Relaxed structures: BP

In BP, every B atom was replaced by Al or In. Each began in the structure of BP, and the atoms and the lattice relaxed within its symmetry.

BP (F-43m), relaxed in PBEsol+D3 (SIESTA):
{"group": "F-43m", "cell": {"a": 4.529}, "sites": [["B", "4a", 0, 0, 0], ["P", "4d", 0.25, 0.25, 0.75]]}

AlP (F-43m), relaxed in PBEsol+D3 (SIESTA):
{"group": "F-43m", "cell": {"a": 5.46}, "sites": [["Al", "4a", 0, 0, 0], ["P", "4d", 0.25, 0.25, 0.75]]}
